Computed properties of LuBiO2S (P3m1)

LuBiO2S was built from LaBiO2S (P3m1) by replacing La by Lu.

We optimised the atoms and lattice with plane-wave PBEsol in VASP, keeping the symmetry. We then ran the hybrid HSE06 (VASP) on the result.

Computing times, on virtual CPUs of a shared Intel Xeon server
Method | k-points | One run
PBEsol (VASP) | 8×8×4 | not given
r2SCAN (VASP) | 8×8×4 | not given
TASK (GPAW) | 8×8×4 | 4.1 min on 2 CPUs
LC-ωPBE (VASP) | 4×4×2 | not given
HSE06 (VASP) | 4×4×2 | not given
One run is the wall time to compute the 5-atom cell from scratch, at fixed geometry with those k-points, plus any analysis of its bands, orbitals and charges, which differs between methods.

Spin-orbit coupling is left out of the properties listed below, though the crystal holds Bi. The formation energy's elemental references include the S8 molecule. For the thermal conductivity, force constants were fitted to randomly displaced supercells, with k-meshes of their own, for the phonons' Boltzmann equation with three-phonon, four-phonon and isotope scattering. The crystal is perfect, ordered and at its 0 K volume, and conduction and scattering by electrons are left out. With r2SCAN or PBEsol, half of about 90 measured crystals came within a fifth and nine in ten within a factor of 2, not counting the softest and most anharmonic, for which no value is given. Where no program gave Born charges under r2SCAN, PBEsol's were used, which in eleven tests changed a value by up to 4%. A learned potential lacks long-range dipole forces, and is typically 10 to 25% from DFT.

Method | Band gap (eV) | Formation energy (eV/atom) | Volume per atom (Å³) | Mean lattice thermal conductivity at 300 K (W/(m K))
PBEsol | 2.22 | −2.103 | 16.62 | 5.81
HSE06 | 3.20 | n/a | n/a | n/a

In PBEsol the gap is indirect; the valence edge is mainly O p and S p. LC-ωPBE typically makes a semiconductor's gap 4.5 eV too wide. The hybrid LC-ωPBE in the program VASP disagrees on the band gap, giving 7.66 eV. The machine-learned potential PET-OMAD-S disagrees on the mean lattice thermal conductivity at 300 K, giving 3.70 W/(m K).

At 0 K, PBEsol finds no imaginary vibration at the zone centre.

Trigonal, P3m1 (No. 156), with a = 3.794 Å, c = 6.667 Å
O 1a (0, 0, 0.336), 1b (1/3, 2/3, 0.086)
S 1c (2/3, 1/3, 0.739)
Lu 1a (0, 0, 0.004)
Bi 1b (1/3, 2/3, 0.446)